Relaxed structures: ErH3

One point defect at a time was put into ErH3: H vacancy (9-fold site); H vacancy (11-fold site). The perfect cell has 24 atoms. Its lattice was held, and the atoms relaxed.

ErH3 (P-3c1), spin-polarized, relaxed in PBEsol:
{"group": "P-3c1", "cell": {"a": 6.175, "c": 6.401}, "sites": [["Er", "6f", 0, 0.3358, 0.25], ["H", "2a", 0, 0, 0.25], ["H", "4d", "1/3", "2/3", 0.1896], ["H", "12g", 0.0171, 0.3434, 0.9071]]}
